Cd6MgSeTe6 (Cm)

This crystal was modelled from Cd6ZnSeTe6 (Cm; itself made from CdTe by substitution) by replacing Zn by Mg.

Method
r2SCAN: meta-GGA DFT (VASP), gave the structure
HSE06@PBE: hybrid DFT (GPAW), at the r2SCAN geometry
PBE: plane-wave DFT (VASP), relaxed for itself

Computing times, on virtual CPUs of a shared server
Method | k-points | One run
r2SCAN (VASP) | 6×6×3 | not given
PBE (VASP) | 6×6×3 | not given
MS2 (VASP) | 6×6×3 | not given
HSE06@PBE (GPAW) | 3×3×2 | 8 min on 6 CPUs
One run is the wall time to compute the 14-atom cell from scratch, at fixed geometry with those k-points, plus any analysis of its bands, orbitals and charges, which differs between methods.

Spin-orbit coupling is left out of the properties listed below, though the crystal holds Te.

Structure
data_Cd6MgSeTe6
_symmetry_space_group_name_H-M 'Cm'
_symmetry_Int_Tables_number 8
_cell_length_a 19.934
_cell_length_b 4.592
_cell_length_c 11.225
_cell_angle_alpha 90
_cell_angle_beta 111.87
_cell_angle_gamma 90
loop_
_atom_site_label
_atom_site_fract_x
_atom_site_fract_y
_atom_site_fract_z
Mg1 0.9997 0 0.9953
Se1 0.7133 0 0.394
Cd1 0.2846 0 0.8613
Cd2 0.5706 0 0.7131
Cd3 0.8497 0 0.5634
Cd4 0.1493 0 0.4246
Cd5 0.4321 0 0.2869
Cd6 0.7142 0 0.1558
Te1 0.2858 0 0.1144
Te2 0.5713 0 0.9664
Te3 0.857 0 0.8215
Te4 0.1429 0 0.6733
Te5 0.4255 0 0.534
Te6 0.0041 0 0.2463

Properties
Property | r2SCAN | HSE06@PBE | PBE
Band gap (eV) | 1.26 | 1.47 | 0.71
Formation energy (eV/atom) | −0.656 | n/a | −0.537
Volume per atom (Å³) | 34.05 | n/a | 35.00
Harmonic-mean electron mass (m_e) | 0.110 | n/a | 0.071

In r2SCAN the gap is direct; the valence edge is mainly Te p; the conduction edge is mainly Cd s and Te s.

Stability
At 0 K, the machine-learned potential PET-OMAD-S finds no imaginary vibration in a supercell of 28 atoms.